Relaxed structures: VSnPt2Se8

In VSnPt2Se8, one Sn atom in 4 was replaced by Nb, Pb or Bi. All runs used one cell of 48 atoms, in which the atoms and the lattice relaxed.

VSnPt2Se8 (P2/m), spin-polarized, relaxed in r2SCAN+rVV10:
{"group": "P2/m", "cell": {"a": 6.549, "b": 3.711, "c": 10.811, "beta": 90.28}, "sites": [["Pt", "1c", 0, 0, 0.5], ["Pt", "1h", 0.5, 0.5, 0.5], ["Se", "2m", 0.3326, 0, 0.6189], ["Se", "2m", 0.3471, 0, 0.1337], ["Se", "2n", 0.1683, 0.5, 0.3812], ["Se", "2n", 0.1844, 0.5, 0.8605], ["Sn", "1a", 0, 0, 0], ["V", "1e", 0.5, 0.5, 0]]}

VSnPt2Se8 (P2/m), spin-polarized, relaxed in rVV10:
{"group": "P2/m", "cell": {"a": 6.705, "b": 3.777, "c": 10.866, "beta": 90.69}, "sites": [["Pt", "1c", 0, 0, 0.5], ["Pt", "1h", 0.5, 0.5, 0.5], ["Se", "2m", 0.3335, 0, 0.6209], ["Se", "2m", 0.3533, 0, 0.1348], ["Se", "2n", 0.1676, 0.5, 0.3789], ["Se", "2n", 0.1972, 0.5, 0.8589], ["Sn", "1a", 0, 0, 0], ["V", "1e", 0.5, 0.5, 0]]}

Nb substituting for Sn in VSnPt2Se8 (P2/m), 1 in 4, spin-polarized, relaxed in r2SCAN+rVV10:
{"group": "C2/m", "cell": {"a": 12.858, "b": 14.858, "c": 12.731, "beta": 120.07}, "sites": [["Nb", "2a", 0, 0, 0], ["Pt", "4f", 0.25, 0.25, 0.5], ["Pt", "4h", 0, 0.1252, 0.5], ["Pt", "4h", 0, 0.3749, 0.5], ["Pt", "4i", 0.25, 0.5, 0.4997], ["Se", "4i", 0.0908, 0, 0.8562], ["Se", "4i", 0.108, 0.5, 0.8645], ["Se", "4i", 0.1412, 0, 0.6179], ["Se", "4i", 0.1423, 0.5, 0.6179], ["Se", "8j", 0.1074, 0.3747, 0.3811], ["Se", "8j", 0.1079, 0.1255, 0.382], ["Se", "8j", 0.1148, 0.2514, 0.8761], ["Se", "8j", 0.1419, 0.2504, 0.6186], ["Se", "8j", 0.1541, 0.12, 0.1379], ["Se", "8j", 0.166, 0.3776, 0.1381], ["Sn", "2b", 0, 0.5, 0], ["Sn", "4g", 0, 0.2556, 0], ["V", "8j", 0.2384, 0.1122, 0.9978]]}

Nb substituting for Sn in VSnPt2Se8 (P2/m), 1 in 4, spin-polarized, relaxed in rVV10:
{"group": "C2/m", "cell": {"a": 13.156, "b": 15.155, "c": 12.775, "beta": 120.67}, "sites": [["Nb", "2a", 0, 0, 0], ["Pt", "4f", 0.25, 0.25, 0.5], ["Pt", "4h", 0, 0.1254, 0.5], ["Pt", "4h", 0, 0.3749, 0.5], ["Pt", "4i", 0.2497, 0.5, 0.499], ["Se", "4i", 0.0876, 0, 0.8532], ["Se", "4i", 0.1126, 0.5, 0.8646], ["Se", "4i", 0.1422, 0, 0.6205], ["Se", "4i", 0.1439, 0.5, 0.6202], ["Se", "8j", 0.1057, 0.3744, 0.3779], ["Se", "8j", 0.1067, 0.1256, 0.3798], ["Se", "8j", 0.1188, 0.2517, 0.8745], ["Se", "8j", 0.1434, 0.2505, 0.6216], ["Se", "8j", 0.1553, 0.1192, 0.1384], ["Se", "8j", 0.1745, 0.3784, 0.1404], ["Sn", "2b", 0, 0.5, 0], ["Sn", "4g", 0, 0.2568, 0], ["V", "8j", 0.2356, 0.1117, 0.9965]]}

Pb substituting for Sn in VSnPt2Se8 (P2/m), 1 in 4, spin-polarized, relaxed in r2SCAN+rVV10:
{"group": "C2/m", "cell": {"a": 13.147, "b": 14.852, "c": 12.563, "beta": 120.45}, "sites": [["Pb", "2a", 0, 0, 0], ["Pt", "4f", 0.25, 0.25, 0.5], ["Pt", "4h", 0, 0.1246, 0.5], ["Pt", "4h", 0, 0.3747, 0.5], ["Pt", "4i", 0.2499, 0.5, 0.5008], ["Se", "4i", 0.1022, 0.5, 0.8594], ["Se", "4i", 0.1173, 0, 0.8594], ["Se", "4i", 0.1411, 0.5, 0.6187], ["Se", "4i", 0.1431, 0, 0.6181], ["Se", "8j", 0.1076, 0.1254, 0.3812], ["Se", "8j", 0.1079, 0.3748, 0.3817], ["Se", "8j", 0.1111, 0.2478, 0.8728], ["Se", "8j", 0.141, 0.2494, 0.6182], ["Se", "8j", 0.1608, 0.3747, 0.136], ["Se", "8j", 0.1762, 0.1317, 0.1466], ["Sn", "2b", 0, 0.5, 0], ["Sn", "4g", 0, 0.2494, 0], ["V", "8j", 0.2493, 0.1156, 0.0041]]}

Pb substituting for Sn in VSnPt2Se8 (P2/m), 1 in 4, spin-polarized, relaxed in rVV10:
{"group": "C2/m", "cell": {"a": 13.432, "b": 15.164, "c": 12.665, "beta": 120.74}, "sites": [["Pb", "2a", 0, 0, 0], ["Pt", "4f", 0.25, 0.25, 0.5], ["Pt", "4h", 0, 0.1246, 0.5], ["Pt", "4h", 0, 0.3746, 0.5], ["Pt", "4i", 0.2498, 0.5, 0.5006], ["Se", "4i", 0.1034, 0.5, 0.8581], ["Se", "4i", 0.1166, 0, 0.8574], ["Se", "4i", 0.1417, 0.5, 0.6201], ["Se", "4i", 0.1436, 0, 0.6197], ["Se", "8j", 0.107, 0.1255, 0.3792], ["Se", "8j", 0.1072, 0.3747, 0.3796], ["Se", "8j", 0.1133, 0.2471, 0.8724], ["Se", "8j", 0.1415, 0.2493, 0.62], ["Se", "8j", 0.1654, 0.3744, 0.138], ["Se", "8j", 0.1801, 0.1306, 0.1479], ["Sn", "2b", 0, 0.5, 0], ["Sn", "4g", 0, 0.2507, 0], ["V", "8j", 0.2485, 0.1136, 0.0043]]}

Bi substituting for Sn in VSnPt2Se8 (P2/m), 1 in 4, spin-polarized, relaxed in r2SCAN+rVV10:
{"group": "C2/m", "cell": {"a": 13.099, "b": 14.878, "c": 12.624, "beta": 120.37}, "sites": [["Bi", "2a", 0, 0, 0], ["Pt", "4f", 0.25, 0.25, 0.5], ["Pt", "4h", 0, 0.1247, 0.5], ["Pt", "4h", 0, 0.3748, 0.5], ["Pt", "4i", 0.2498, 0.5, 0.5006], ["Se", "4i", 0.1017, 0.5, 0.8594], ["Se", "4i", 0.1128, 0, 0.8572], ["Se", "4i", 0.141, 0.5, 0.6179], ["Se", "4i", 0.1424, 0, 0.6172], ["Se", "8j", 0.1079, 0.3748, 0.3821], ["Se", "8j", 0.1079, 0.1255, 0.3818], ["Se", "8j", 0.1124, 0.2489, 0.8745], ["Se", "8j", 0.1409, 0.2495, 0.6176], ["Se", "8j", 0.1614, 0.3756, 0.1368], ["Se", "8j", 0.1726, 0.1308, 0.1451], ["Sn", "2b", 0, 0.5, 0], ["Sn", "4g", 0, 0.251, 0], ["V", "8j", 0.2485, 0.1145, 0.0026]]}

Bi substituting for Sn in VSnPt2Se8 (P2/m), 1 in 4, spin-polarized, relaxed in rVV10:
{"group": "C2/m", "cell": {"a": 13.391, "b": 15.193, "c": 12.691, "beta": 120.77}, "sites": [["Bi", "2a", 0, 0, 0], ["Pt", "4f", 0.25, 0.25, 0.5], ["Pt", "4h", 0, 0.1248, 0.5], ["Pt", "4h", 0, 0.3748, 0.5], ["Pt", "4i", 0.2498, 0.5, 0.5004], ["Se", "4i", 0.1043, 0.5, 0.8578], ["Se", "4i", 0.1127, 0, 0.8563], ["Se", "4i", 0.142, 0.5, 0.6198], ["Se", "4i", 0.1431, 0, 0.6193], ["Se", "8j", 0.107, 0.1256, 0.3794], ["Se", "8j", 0.1071, 0.3746, 0.3796], ["Se", "8j", 0.1142, 0.2486, 0.8732], ["Se", "8j", 0.1418, 0.2495, 0.62], ["Se", "8j", 0.1664, 0.3752, 0.1394], ["Se", "8j", 0.1753, 0.1295, 0.1462], ["Sn", "2b", 0, 0.5, 0], ["Sn", "4g", 0, 0.2513, 0], ["V", "8j", 0.2493, 0.1136, 0.0026]]}
